Relaxed structures: FeCo3B4

The amount of Cu in FeCo3B4 was varied, by putting it in place of one Co atom (site 3 of 3) in cells of 32 and 16 atoms. In each cell the atoms and the lattice relaxed.

FeCo3B4 (Pm), spin-polarized, relaxed in r2SCAN:
{"group": "Pm", "cell": {"a": 3.922, "b": 3.012, "c": 5.199, "beta": 90.88}, "sites": [["B", "1a", 0.2552, 0, 0.6425], ["B", "1a", 0.5006, 0, 0.147], ["B", "1b", 0.0063, 0.5, 0.7089], ["B", "1b", 0.7428, 0.5, 0.2183], ["Co", "1a", 0.7541, 0, 0.5035], ["Co", "1b", 0.2521, 0.5, 0.3579], ["Co", "1b", 0.5025, 0.5, 0.8558], ["Fe", "1a", 0.9978, 0, 0.0008]]}

Cu substituting for Co (site 3 of 3) in FeCo3B4 (Pm), 8.33% Cu, spin-polarized, relaxed in r2SCAN:
32
Lattice="-3.8573 0 -5.2174 3.9902 0 -5.2869 3.9237 -6.003 -0.0347" pbc="T T T"
B 2.088 -2.988 -9.744
B 2.964 -4.502 -9.414
Co 1.099 -1.485 -8.62
Co 3.063 -5.984 -7.882
Co 3.063 -3.02 -7.882
B 1.092 -3.008 -7.139
B 1.085 -0.019 -7.092
B 4.012 -4.502 -6.758
B 0.102 -1.511 -6.786
Co 5.955 -4.502 -6.078
Co 2.06 -4.502 -6.003
Co -1.874 -1.499 -5.992
Co 2.05 -1.502 -6.027
Fe 0.06 -3.008 -5.259
Fe 3.99 -2.973 -5.282
Fe 0.066 -0.028 -5.247
B 2.06 -2.977 -4.537
B -1.864 -0.025 -4.502
B 2.021 -0.014 -4.492
B 3.033 -4.502 -4.171
B -0.945 -1.512 -4.089
B 2.978 -1.489 -4.123
Cu 0.996 -4.502 -3.42
Co 4.947 -4.502 -3.409
Co 1.032 -1.517 -3.367
Co 2.972 -5.969 -2.645
Co 2.972 -3.035 -2.645
B 4.949 -5.997 -1.921
B 1.018 -2.983 -1.84
B 3.971 -4.502 -1.554
B 0.036 -1.491 -1.534
Fe 3.918 -5.996 -0.041

Cu substituting for Co (site 3 of 3) in FeCo3B4 (Pm), 16.7% Cu, spin-polarized, relaxed in r2SCAN:
16
Lattice="-3.9267 2.9975 0.0485 3.9267 2.9975 -0.0485 0.0844 -2.9975 -5.2925" pbc="T T T"
Fe 0.088 -2.946 -5.292
Fe 0.088 -0.051 -5.292
B 2.075 0.007 -4.576
B -1.852 -0.007 -4.527
B -0.869 1.499 -4.174
B -1 -1.499 -4.141
Cu -2.904 1.499 -3.367
Co 1.036 1.499 -3.395
Co -0.934 0.007 -2.629
Co -0.934 2.991 -2.629
B 1.024 0.028 -1.853
B 1.024 2.97 -1.853
B 0.036 1.499 -1.54
B 0.019 4.496 -1.481
Co -1.976 1.499 -0.754
Co 2.014 1.499 -0.774
